Relaxed structures: W4Se7Te

In W4Se7Te, one Se atom in 28 (site 2 of 7) was replaced by Sb or I. All runs used one cell of 48 atoms, in which the atoms and the lattice relaxed.

W4Se7Te (P3m1), relaxed in PBE+D3(BJ) (VASP):
{"group": "P3m1", "cell": {"a": 3.307, "c": 25.821}, "sites": [["Se", "1a", 0, 0, 0.3091], ["Se", "1a", 0, 0, 0.4389], ["Se", "1a", 0, 0, 0.9456], ["Se", "1b", "1/3", "2/3", 0.0622], ["Se", "1b", "1/3", "2/3", 0.1921], ["Se", "1b", "1/3", "2/3", 0.556], ["Se", "1b", "1/3", "2/3", 0.6858], ["Te", "1a", 0, 0, 0.8069], ["W", "1a", 0, 0, 0.1272], ["W", "1a", 0, 0, 0.6209], ["W", "1b", "1/3", "2/3", 0.374], ["W", "1b", "1/3", "2/3", 0.8812]]}

Sb substituting for Se (site 2 of 7) in W4Se7Te (P3m1), 1 in 28, relaxed in PBE+D3(BJ) (VASP):
{"group": "P3m1", "cell": {"a": 6.626, "c": 25.828}, "sites": [["Sb", "1a", 0, 0, 0.3045], ["Se", "1a", 0, 0, 0.4455], ["Se", "1a", 0, 0, 0.8081], ["Se", "1a", 0, 0, 0.9376], ["Se", "1c", "2/3", "1/3", 0.0527], ["Se", "1c", "2/3", "1/3", 0.5616], ["Se", "1c", "2/3", "1/3", 0.6912], ["Se", "3d", 0.0001, 0.5, 0.9377], ["Se", "3d", 0.0004, 0.5002, 0.3162], ["Se", "3d", 0.1662, 0.3324, 0.0532], ["Se", "3d", 0.1667, 0.3333, 0.5616], ["Se", "3d", 0.1667, 0.3333, 0.6912], ["Se", "3d", 0.5, 0, 0.8081], ["Se", "3d", 0.5006, 0.0011, 0.4457], ["Te", "1c", "2/3", "1/3", 0.192], ["Te", "3d", 0.1678, 0.3355, 0.1917], ["W", "1a", 0, 0, 0.1179], ["W", "1a", 0, 0, 0.6264], ["W", "1c", "2/3", "1/3", 0.3809], ["W", "1c", "2/3", "1/3", 0.8729], ["W", "3d", 0, 0.5, 0.6264], ["W", "3d", 0.1659, 0.3319, 0.3812], ["W", "3d", 0.1667, 0.3333, 0.8729], ["W", "3d", 0.5006, 0.0013, 0.1171]]}

I substituting for Se (site 2 of 7) in W4Se7Te (P3m1), 1 in 28, relaxed in PBE+D3(BJ) (VASP):
{"group": "P3m1", "cell": {"a": 6.622, "c": 25.96}, "sites": [["I", "1a", 0, 0, 0.3067], ["Se", "1a", 0, 0, 0.4442], ["Se", "1a", 0, 0, 0.8078], ["Se", "1a", 0, 0, 0.9369], ["Se", "1c", "2/3", "1/3", 0.0524], ["Se", "1c", "2/3", "1/3", 0.5625], ["Se", "1c", "2/3", "1/3", 0.6915], ["Se", "3d", 0.0001, 0.5, 0.9369], ["Se", "3d", 0.1665, 0.333, 0.0529], ["Se", "3d", 0.1666, 0.3332, 0.5624], ["Se", "3d", 0.1667, 0.3333, 0.6915], ["Se", "3d", 0.5, 0, 0.8078], ["Se", "3d", 0.5002, 0.0005, 0.4469], ["Se", "3d", 0.5005, 0.001, 0.3163], ["Te", "1c", "2/3", "1/3", 0.1913], ["Te", "3d", 0.1675, 0.3351, 0.1905], ["W", "1a", 0, 0, 0.1171], ["W", "1a", 0, 0, 0.6269], ["W", "1c", "2/3", "1/3", 0.3813], ["W", "1c", "2/3", "1/3", 0.8723], ["W", "3d", 0.0001, 0.5, 0.6269], ["W", "3d", 0.1667, 0.3333, 0.8723], ["W", "3d", 0.1718, 0.3436, 0.3819], ["W", "3d", 0.5008, 0.0016, 0.1167]]}
